Relaxed structures: TiPt3SSe7

One point defect at a time was put into TiPt3SSe7: Se vacancy (site 4 of 7); Se vacancy (site 5 of 7). The perfect cell has 36 atoms. Its lattice was held, and the atoms relaxed.

A neutral Se vacancy (site 4 of 7) in TiPt3SSe7 (P3m1), 36-atom cell, relaxed in PBE+D3(BJ):
{"group": "P31m", "cell": {"a": 6.404, "c": 20.399}, "sites": [["Pt", "3c", 0, 0.3274, 0.7581], ["Pt", "3c", 0, 0.3335, 0.2433], ["Pt", "3c", 0, 0.334, 0.9992], ["S", "1a", 0, 0, 0.4353], ["S", "2b", "1/3", "2/3", 0.4349], ["Se", "1a", 0, 0, 0.1788], ["Se", "1a", 0, 0, 0.9319], ["Se", "2b", "1/3", "2/3", 0.1792], ["Se", "2b", "1/3", "2/3", 0.6935], ["Se", "2b", "1/3", "2/3", 0.935], ["Se", "3c", 0, 0.6667, 0.3084], ["Se", "3c", 0, 0.6676, 0.5702], ["Se", "3c", 0, 0.6677, 0.0637], ["Se", "3c", 0, 0.6735, 0.8199], ["Ti", "3c", 0, 0.3345, 0.4961]]}

A neutral Se vacancy (site 5 of 7) in TiPt3SSe7 (P3m1), 36-atom cell, spin-polarized, relaxed in PBE+D3(BJ):
{"group": "P31m", "cell": {"a": 6.404, "c": 20.399}, "sites": [["Pt", "3c", 0, 0.6657, 0.759], ["Pt", "3c", 0, 0.6663, 0.242], ["Pt", "3c", 0, 0.6665, 0.0005], ["S", "3c", 0, 0.2934, 0.4372], ["Se", "1a", 0, 0, 0.0648], ["Se", "1a", 0, 0, 0.3065], ["Se", "1a", 0, 0, 0.8223], ["Se", "2b", "1/3", "2/3", 0.065], ["Se", "2b", "1/3", "2/3", 0.3073], ["Se", "2b", "1/3", "2/3", 0.5689], ["Se", "2b", "1/3", "2/3", 0.8233], ["Se", "3c", 0, 0.3295, 0.6936], ["Se", "3c", 0, 0.3329, 0.178], ["Se", "3c", 0, 0.333, 0.936], ["Ti", "3c", 0, 0.6069, 0.4899]]}
